MgFe2Pd9 (I4/mmm)

MgFe2Pd9 was modelled from MgFe2Pd9 (P4/mmm) by rearranging the Mg and Fe atoms into a pattern of space group I4/mmm.

Method
Our DFT code relaxed the cell in r2SCAN, with our DFT code's soft PAW datasets, plane waves to 500 eV, Gaussian smearing of 0.1 eV. A copy was also relaxed with PBEsol (our DFT code) and the machine-learned potential MACE-MPA-0.

Computing times, on virtual CPUs of a shared Intel Xeon server
Method | k-points | One run
r2SCAN (our DFT code) | 6×6×6 | 3.6 min on 6 CPUs
r2SCAN (VASP) | 6×6×6 | not given
PBEsol (our DFT code) | 6×6×6 | 2.6 min on 4 CPUs
MACE-MPA-0 | n/a | under 1 s on 1 CPU
One run is the wall time to compute the 24-atom cell from scratch, at fixed geometry with those k-points, plus any analysis of its bands, orbitals and charges, which differs between methods.

Bulk MgFe2Pd9 (I4/mmm order with 67% unlike pairs) was computed with parallel spins. At its relaxed geometry under PBEsol, the lower of two antiparallel starts ends about 50 meV per magnetic atom higher, and no other order was tried. The k-mesh alone can make changes of about 3% in the density of states, so its trend here is hardly resolved.

Structure
data_MgFe2Pd9
_symmetry_space_group_name_H-M 'I4/mmm'
_symmetry_Int_Tables_number 139
_cell_length_a 5.494
_cell_length_b 5.494
_cell_length_c 23.256
_cell_angle_alpha 90
_cell_angle_beta 90
_cell_angle_gamma 90
loop_
_atom_site_label
_atom_site_fract_x
_atom_site_fract_y
_atom_site_fract_z
Mg1 0 0 0.334
Fe1 0 0 0.167
Fe2 0 0 0
Fe3 0 0 0.5
Pd1 0 0.5 0.1658
Pd2 0.2474 0.2474 0.0816
Pd3 0 0.5 0
Pd4 0.25 0.25 0.25

Properties
Formation energy (eV/atom): r2SCAN gives −0.263, PBEsol gives −0.208, MACE-MPA-0 gives −0.226
Spin moment per atom (μB): r2SCAN gives 0.77, PBEsol gives 0.70
Volume per atom (Å³): r2SCAN gives 14.62, PBEsol gives 14.26, MACE-MPA-0 gives 15.14
Bulk modulus (GPa): MACE-MPA-0 gives 150

It has no band gap in r2SCAN, and the states at the Fermi level are mainly Pd d.

Stability
At 0 K, MACE-MPA-0 finds no imaginary vibration at the zone centre. In r2SCAN another ordering, of space group P4/mmm, lies 2 meV/atom lower.